Relaxed structures: Cu2CdSnS3Se

In Cu2CdSnS3Se, every Cd atom was replaced by Mg or Zn. Each began in the structure of Cu2CdSnS3Se, and the atoms and the lattice relaxed within its symmetry.

Cu2MgSnS3Se (Cc), relaxed in PBEsol (VASP):
{"group": "Cc", "cell": {"a": 9.768, "b": 8.382, "c": 7.769, "beta": 92.48}, "sites": [["Cu", "4a", 0.3008, 0.4745, 0.5135], ["Cu", "4a", 0.4864, 0.2162, 0.7514], ["Mg", "4a", 0.4775, 0.2276, 0.2375], ["S", "4a", 0.1281, 0.2977, 0.4944], ["S", "4a", 0.3393, 0.0153, 0.7411], ["S", "4a", 0.4285, 0.4863, 0.7757], ["Se", "4a", 0.1338, 0.3062, 0.0139], ["Sn", "4a", 0.1673, 0.0025, 0.4754]]}

Cu2ZnSnS3Se (Cc), relaxed in PBEsol (VASP):
{"group": "Cc", "cell": {"a": 10.833, "b": 7.77, "c": 7.719, "beta": 90.13}, "sites": [["Cu", "4a", 0.2667, 0.4859, 0.4999], ["Cu", "4a", 0.4929, 0.263, 0.7625], ["S", "4a", 0.1157, 0.2802, 0.4975], ["S", "4a", 0.3716, 0.4963, 0.7506], ["S", "4a", 0.3811, 0.0083, 0.7484], ["Se", "4a", 0.1147, 0.2844, 0.005], ["Sn", "4a", 0.2284, 0.0055, 0.4974], ["Zn", "4a", 0.4906, 0.2672, 0.2417]]}

Cu2MgSnS3Se (Cc), held on the lattice of Cu2CdSnS3Se, relaxed in r2SCAN (VASP):
{"group": "Cc", "cell": {"a": 11.158, "b": 7.978, "c": 7.968, "beta": 90.37}, "sites": [["Cu", "4a", 0.2675, 0.4869, 0.4978], ["Cu", "4a", 0.4939, 0.2684, 0.7639], ["Mg", "4a", 0.4877, 0.2651, 0.2401], ["S", "4a", 0.1207, 0.2712, 0.4916], ["S", "4a", 0.367, 0.4894, 0.7499], ["S", "4a", 0.3754, 0.0148, 0.7501], ["Se", "4a", 0.1183, 0.2751, 0.0108], ["Sn", "4a", 0.2311, 0.0049, 0.4986]]}

Cu2MgSnS3Se (Cc), held on the lattice of Cu2CdSnS3Se, relaxed in PBEsol (VASP):
{"group": "Cc", "cell": {"a": 11.047, "b": 7.945, "c": 7.878, "beta": 90.32}, "sites": [["Cu", "4a", 0.2681, 0.488, 0.4998], ["Cu", "4a", 0.4943, 0.2631, 0.7637], ["Mg", "4a", 0.4868, 0.2631, 0.2392], ["S", "4a", 0.1214, 0.2789, 0.4899], ["S", "4a", 0.3687, 0.4856, 0.7516], ["S", "4a", 0.3763, 0.0176, 0.749], ["Se", "4a", 0.1183, 0.2822, 0.0125], ["Sn", "4a", 0.2277, 0.0051, 0.4973]]}
